Crystal record: CrHf2NbN4 (I-4m2)

CrHf2NbN4 was built from CrTi2NbN4 (I-4m2; itself made from TiN by substitution) by replacing Ti by Hf.

r2SCAN: meta-GGA DFT (VASP), gave the structure
PBEsol: plane-wave DFT (VASP), relaxed for itself
PET-OMat-S: machine-learned potential, relaxed for itself

Computing times, on virtual CPUs of a shared Intel Xeon server
Method | k-points | One run
r2SCAN (VASP) | 12×12×12 | not given
r2SCAN (GPAW) | 12×12×12 | 17 min on 8 CPUs
PBEsol (VASP) | 12×12×12 | not given
TM (VASP) | 12×12×12 | not given
HSE06 (VASP) | 7×7×7 | not given
PET-OMat-S | n/a | under 1 s on 1 CPU
PBEsol+DMFT (w2dynamics) | 12×12×12 | not given
One run is the wall time to compute the 8-atom cell from scratch, at fixed geometry with those k-points, plus any analysis of its bands, orbitals and charges, which differs between methods. DMFT's k-points and times are for primitive cells, which can have fewer atoms, and one run covers its bands and all the iterations of its loop.

r2SCAN tends to overstate a metal's moments. The density of states is a broadened average over interpolated bands, and can be 20% or more from the value at the Fermi level itself. Bulk CrHf2NbN4 was computed with parallel spins. At its relaxed geometry under PBEsol, one antiparallel start ends about 195 meV per magnetic atom higher, and no other order was tried.

Formation energy (eV/atom): r2SCAN gives −1.502, PBEsol gives −1.426, PET-OMat-S gives −1.241
Spin moment per atom (μB): r2SCAN gives 0.41, PBEsol gives 0.36
Volume per atom (Å³): r2SCAN gives 10.87, PBEsol gives 10.58, PET-OMat-S gives 10.96
Bulk modulus (GPa): PET-OMat-S gives 246
Density of states at E_F (states/eV per atom): r2SCAN gives 0.32, PBEsol gives 0.42

It has no band gap in r2SCAN, and the states at the Fermi level are mainly Nb d and Cr d. Dynamical mean-field theory (PBEsol+DMFT in w2dynamics; U = 5.7 eV and J = 0.7 eV on Cr d; U = 3.1 eV and J = 0.48 eV on Nb d; a static U of 6 eV on N p) describes the paramagnet at 600 K. Such results depend on U and J, and some true Mott insulators stay metals. The paramagnet is a bad metal, in which d electrons of Cr scatter too strongly to form quasiparticles, so it has no mass enhancement. It has unscreened d moments of up to 3.0 μB.

At 0 K, PET-OMat-S finds no imaginary vibration in a supercell of 64 atoms.

The crystal is tetragonal (I-4m2). Its primitive cell in extended XYZ format, in Å:
8
Lattice="-2.2181 2.2181 4.4209 2.2181 -2.2181 4.4209 2.2181 2.2181 -4.4209" pbc="T T T"
N 0 0 2.279
N 2.218 0 0.035
N 0 0 6.563
N 2.218 0 4.386
Hf 0 0 0
Hf 2.218 0 2.21
Cr 0 0 4.421
Nb 0 2.218 2.21